Trigonal Cd6SSe2Te3 from first principles

The starting structure is that of Cd2SeTe (R3m), with 1/3 of the Se replaced by S in one ordered arrangement.

GPAW relaxed the cell in PBEsol, with GPAW's PBE PAW data sets, plane waves to 550 eV, Gaussian smearing of 0.02 eV. That geometry also served for the hybrid PBE0 (VASP) and GLLB-SC (GPAW). A copy was also relaxed with the machine-learned potential PET-OMat-S.

Computing times, on virtual CPUs of a shared server
Method | k-points | One run
PBEsol (GPAW) | 7×7×1 | 3 min on 4 CPUs
GLLB-SC (GPAW) | 7×7×1 | 4.1 min on 2 CPUs
PBE0 (VASP) | 4×4×1 | not given
PET-OMat-S | n/a | under 1 s on 1 CPU
One run is the wall time to compute the 12-atom cell from scratch, at fixed geometry with those k-points, plus any analysis of its bands, orbitals and charges, which differs between methods.

Spin-orbit coupling is left out of the properties listed below, though the crystal holds Te. The formation energy's elemental references include the S8 molecule.

The crystal is trigonal (P3m1). Its primitive cell in POSCAR format:
Cd6SSe2Te3
1.0
4.4045 0 0
-2.2023 -3.8144 0
0 0 -21.6031
S Se Cd Te
1 2 6 3
Direct
0.3333 0.6667 0.7935
0 0 0.1237
0.6667 0.3333 0.4609
0 0 0.0023
0 0 0.4981
0.3333 0.6667 0.677
0.3333 0.6667 0.1608
0.6667 0.3333 0.3395
0.6667 0.3333 0.8235
0 0 0.6275
0.3333 0.6667 0.2902
0.6667 0.3333 0.9531

At 0 K, PET-OMat-S finds no imaginary vibration in a supercell of 48 atoms.

Property | Method and value
Band gap (eV) | PBEsol gives 0.12, PBE0 gives 1.72, GLLB-SC gives 0.80
Formation energy (eV/atom) | PBEsol gives −0.456, PET-OMat-S gives −0.519
Volume per atom (Å³) | PBEsol gives 30.25, PET-OMat-S gives 32.40
Bulk modulus (GPa) | PET-OMat-S gives 40
Harmonic-mean electron mass (m_e) | GLLB-SC gives 0.096
Harmonic-mean hole mass (m_e) | GLLB-SC gives 0.21

The PBEsol gap is so narrow that the bands may be crossed or inverted.